Relaxed structures: Zr4N4Cl3Br

One point defect at a time was put into a sheet of Zr4N4Cl3Br: Cl vacancy (site 1 of 2); Br-on-Cl antisite (site 2 of 2). The perfect cell has 36 atoms. Its lattice was held, and the atoms relaxed.

A sheet of Zr4N4Cl3Br, relaxed in r2SCAN:
36
Lattice="10.0039 5.5645 0 -6.3371 5.2797 0 0 0 18.6727" pbc="T T F"
Br 0 0 6.427
Br -0.89 5.375 6.427
Br 4.557 5.47 6.427
Cl -3.169 2.64 6.609
Cl 2.278 2.735 6.609
Cl 1.388 8.109 6.609
Zr 1.145 1.374 8.533
Zr -2.035 4 8.533
Zr 3.412 4.095 8.533
Zr 0.255 6.749 8.533
Zr 5.702 6.844 8.533
Zr 2.522 9.47 8.533
N -0.445 2.687 9.124
N 5.002 2.782 9.124
N -3.614 5.327 9.124
N 1.833 5.422 9.124
N 7.28 5.517 9.124
N 4.112 8.157 9.124
N 0 0 9.717
N -3.169 2.64 9.738
N 2.278 2.735 9.738
N -0.89 5.375 9.717
N 4.557 5.47 9.717
N 1.388 8.109 9.738
Zr -1.581 1.317 10.321
Zr -4.756 3.962 10.321
Zr 0.691 4.057 10.321
Zr 6.138 4.152 10.321
Zr -2.471 6.692 10.321
Zr 2.976 6.787 10.321
Cl -0.445 2.687 12.248
Cl 5.002 2.782 12.248
Cl -3.614 5.327 12.248
Cl 1.833 5.422 12.248
Cl 7.28 5.517 12.248
Cl 4.112 8.157 12.248

A neutral Cl vacancy (site 1 of 2) in a sheet of Zr4N4Cl3Br, 36-atom cell, spin-polarized, relaxed in r2SCAN:
35
Lattice="10.0039 5.5645 0 -6.3371 5.2797 0 0 0 18.6727" pbc="T T F"
Br -6.329 5.283 6.433
Br -0.899 5.371 6.433
Br 4.557 5.47 6.417
Cl -3.167 2.647 6.615
Cl 2.277 2.727 6.615
Cl 1.388 8.109 6.599
Zr 1.146 1.374 8.55
Zr -2.036 4.001 8.55
Zr 3.422 4.097 8.526
Zr 0.255 6.759 8.525
Zr 5.692 6.842 8.526
Zr 2.522 9.46 8.525
N 5.008 2.789 9.126
N -3.614 5.327 9.14
N 1.837 5.426 9.102
N 7.277 5.513 9.102
N 4.106 8.15 9.126
N -0.445 2.687 9.155
N 2.289 2.74 9.736
N -0.887 5.386 9.714
N 4.557 5.47 9.725
N 1.388 8.109 9.745
N 6.825 8.199 9.736
N 3.664 10.833 9.714
Zr 0.705 4.075 10.297
Zr 6.144 4.16 10.322
Zr -2.465 6.699 10.325
Zr 2.969 6.779 10.322
Zr 8.409 6.864 10.297
Zr 5.242 9.52 10.325
Cl 5.01 2.792 12.253
Cl -3.614 5.327 12.255
Cl 1.79 5.372 12.257
Cl 7.324 5.567 12.257
Cl 4.103 8.148 12.253

A neutral Cl vacancy (site 1 of 2) in a sheet of Zr4N4Cl3Br, 36-atom cell, spin-polarized, relaxed in PBEsol:
35
Lattice="9.9329 5.4981 0 -6.3187 5.2643 0 0 0 18.6727" pbc="T T F"
Br 4.516 5.42 6.432
Br 0.011 0.019 6.467
Br -0.913 5.323 6.467
Cl -3.145 2.645 6.646
Cl 2.243 2.697 6.646
Cl 1.356 8.052 6.61
Zr 3.398 4.055 8.525
Zr 0.228 6.721 8.525
Zr 5.633 6.785 8.525
Zr 2.485 9.384 8.525
Zr 1.129 1.367 8.583
Zr -2.031 3.975 8.583
N 4.971 2.755 9.107
N -3.61 5.303 9.143
N 1.808 5.382 9.078
N 7.223 5.458 9.078
N 4.06 8.085 9.107
N -0.451 2.671 9.2
N -0.892 5.362 9.728
N 4.516 5.42 9.723
N 1.356 8.052 9.744
N 3.605 10.743 9.728
N 2.275 2.723 9.752
N 6.756 8.117 9.752
Zr 0.72 4.084 10.274
Zr 6.094 4.109 10.301
Zr -2.471 6.664 10.313
Zr 2.937 6.732 10.301
Zr 8.311 6.757 10.274
Zr 5.183 9.44 10.313
Cl 4.98 2.766 12.225
Cl -3.61 5.303 12.235
Cl 1.765 5.333 12.232
Cl 7.266 5.507 12.232
Cl 4.051 8.075 12.225

A neutral Br-on-Cl antisite (site 2 of 2) in a sheet of Zr4N4Cl3Br, 36-atom cell, relaxed in r2SCAN:
36
Lattice="10.0039 5.5645 0 -6.3371 5.2797 0 0 0 18.6727" pbc="T T F"
Br 2.278 2.735 6.429
Br -0.89 5.375 6.433
Br 4.58 5.498 6.433
Br 3.644 10.816 6.433
Cl -3.165 2.644 6.618
Cl 1.384 8.105 6.618
Zr 1.136 1.363 8.531
Zr -2.036 3.999 8.538
Zr 3.421 4.107 8.531
Zr 0.256 6.75 8.538
Zr 5.705 6.847 8.545
Zr 2.519 9.467 8.545
N -0.447 2.683 9.126
N 5.004 2.786 9.126
N -3.617 5.324 9.126
N 1.837 5.425 9.126
N 7.28 5.517 9.136
N 4.112 8.157 9.136
N 2.278 2.735 9.712
N -0.89 5.375 9.72
N 4.558 5.471 9.726
N 3.665 10.842 9.726
N -3.167 2.642 9.751
N 1.387 8.107 9.751
Zr -1.581 1.318 10.331
Zr -4.756 3.963 10.331
Zr 0.694 4.055 10.314
Zr 6.138 4.152 10.331
Zr -2.474 6.695 10.314
Zr 2.976 6.786 10.331
Cl -0.433 2.687 12.249
Cl 4.99 2.783 12.249
Cl -3.617 5.339 12.249
Cl 1.836 5.41 12.249
Cl 7.28 5.517 12.259
Cl 4.112 8.157 12.259

A neutral Br-on-Cl antisite (site 2 of 2) in a sheet of Zr4N4Cl3Br, 36-atom cell, relaxed in PBEsol:
36
Lattice="9.9329 5.4981 0 -6.3187 5.2643 0 0 0 18.6727" pbc="T T F"
Br 2.258 2.71 6.453
Br -0.901 5.342 6.457
Br 4.537 5.445 6.458
Br 3.593 10.737 6.458
Cl -3.156 2.636 6.639
Cl 1.353 8.049 6.639
Zr 1.125 1.351 8.54
Zr -2.037 3.979 8.547
Zr 3.39 4.069 8.54
Zr 0.234 6.706 8.547
Zr 5.653 6.785 8.553
Zr 2.477 9.397 8.553
N -0.453 2.667 9.118
N 4.969 2.753 9.118
N -3.614 5.3 9.118
N 1.811 5.384 9.118
N 7.224 5.459 9.127
N 4.065 8.091 9.127
N 2.258 2.71 9.721
N -0.901 5.342 9.727
N 4.517 5.422 9.734
N 3.613 10.76 9.734
N -3.158 2.634 9.758
N 1.355 8.05 9.758
Zr -1.576 1.314 10.322
Zr -4.742 3.951 10.322
Zr 0.678 4.026 10.306
Zr 6.092 4.107 10.322
Zr -2.481 6.658 10.306
Zr 2.939 6.733 10.322
Cl -0.439 2.671 12.227
Cl 4.955 2.749 12.227
Cl -3.613 5.315 12.227
Cl 1.81 5.37 12.227
Cl 7.224 5.459 12.236
Cl 4.065 8.091 12.236
